Relaxed structures: In2TeSe

In In2TeSe, every In atom was replaced by Al or Ga. Each began in the structure of In2TeSe, and the atoms and the lattice relaxed within its symmetry.

In2TeSe (R3m), relaxed in PBE+D3(BJ) (VASP):
{"group": "R3m", "cell": {"a": 4.19, "c": 25.453}, "sites": [["In", "3a", 0, 0, 0.1084], ["In", "3a", 0, 0, 0.9988], ["Se", "3a", 0, 0, 0.618], ["Te", "3a", 0, 0, 0.8325]]}
